Relaxed structures: Cd2SSe

In Cd2SSe, every Cd atom was replaced by Zn, Ge or Pb. Each began in the structure of Cd2SSe, and the atoms and the lattice relaxed within its symmetry.

Cd2SSe (I-42d), relaxed in r2SCAN+rVV10 (our DFT code):
{"group": "I-42d", "cell": {"a": 5.976, "c": 11.939}, "sites": [["Cd", "8d", 0.2354, 0.75, 0.625], ["S", "4b", 0, 0, 0.5], ["Se", "4a", 0, 0, 0]]}

Cd2SSe (I-42d), relaxed in B3LYP+SOC (our DFT code):
{"group": "I-42d", "cell": {"a": 6.103, "c": 12.191}, "sites": [["Cd", "8d", 0.2361, 0.75, 0.625], ["S", "4b", 0, 0, 0.5], ["Se", "4a", 0, 0, 0]]}

Zn2SSe (I-42d), relaxed in r2SCAN+rVV10 (our DFT code):
{"group": "I-42d", "cell": {"a": 5.504, "c": 10.999}, "sites": [["S", "4b", 0, 0, 0.5], ["Se", "4a", 0, 0, 0], ["Zn", "8d", 0.2335, 0.75, 0.625]]}

Ge2SSe (I-42d), unstable to distortion according to a learned potential, relaxed in PBEsol (our DFT code):
{"group": "I-42d", "cell": {"a": 5.148, "c": 14.638}, "sites": [["Ge", "8d", 0.2231, 0.75, 0.625], ["S", "4b", 0, 0, 0.5], ["Se", "4a", 0, 0, 0]]}

Ge2SSe (I-42d), unstable to distortion according to a learned potential, relaxed in r2SCAN+rVV10 (our DFT code):
{"group": "I-42d", "cell": {"a": 5.189, "c": 14.675}, "sites": [["Ge", "8d", 0.2246, 0.75, 0.625], ["S", "4b", 0, 0, 0.5], ["Se", "4a", 0, 0, 0]]}

Pb2SSe (I-42d), unstable to distortion according to a learned potential, relaxed in PBEsol (our DFT code):
{"group": "I-42d", "cell": {"a": 6.664, "c": 13.307}, "sites": [["Pb", "8d", 0.2359, 0.75, 0.625], ["S", "4b", 0, 0, 0.5], ["Se", "4a", 0, 0, 0]]}

Pb2SSe (I-42d), unstable to distortion according to a learned potential, relaxed in r2SCAN+rVV10 (our DFT code):
{"group": "I-42d", "cell": {"a": 6.687, "c": 13.353}, "sites": [["Pb", "8d", 0.2359, 0.75, 0.625], ["S", "4b", 0, 0, 0.5], ["Se", "4a", 0, 0, 0]]}

Pb2SSe (I-42d), unstable to distortion according to a learned potential, relaxed in B3LYP+SOC (our DFT code):
{"group": "I-42d", "cell": {"a": 6.829, "c": 13.639}, "sites": [["Pb", "8d", 0.2365, 0.75, 0.625], ["S", "4b", 0, 0, 0.5], ["Se", "4a", 0, 0, 0]]}

Pb2SSe (I-42d), unstable to distortion according to a learned potential, relaxed in HSE06 (our DFT code):
{"group": "I-42d", "cell": {"a": 6.735, "c": 13.442}, "sites": [["Pb", "8d", 0.2361, 0.75, 0.625], ["S", "4b", 0, 0, 0.5], ["Se", "4a", 0, 0, 0]]}

Pb2SSe (I-42d), unstable to distortion according to a learned potential, relaxed in LDA (CP2K):
{"group": "I-42d", "cell": {"a": 6.56, "c": 13.063}, "sites": [["Pb", "8d", 0.2358, 0.75, 0.625], ["S", "4b", 0, 0, 0.5], ["Se", "4a", 0, 0, 0]]}
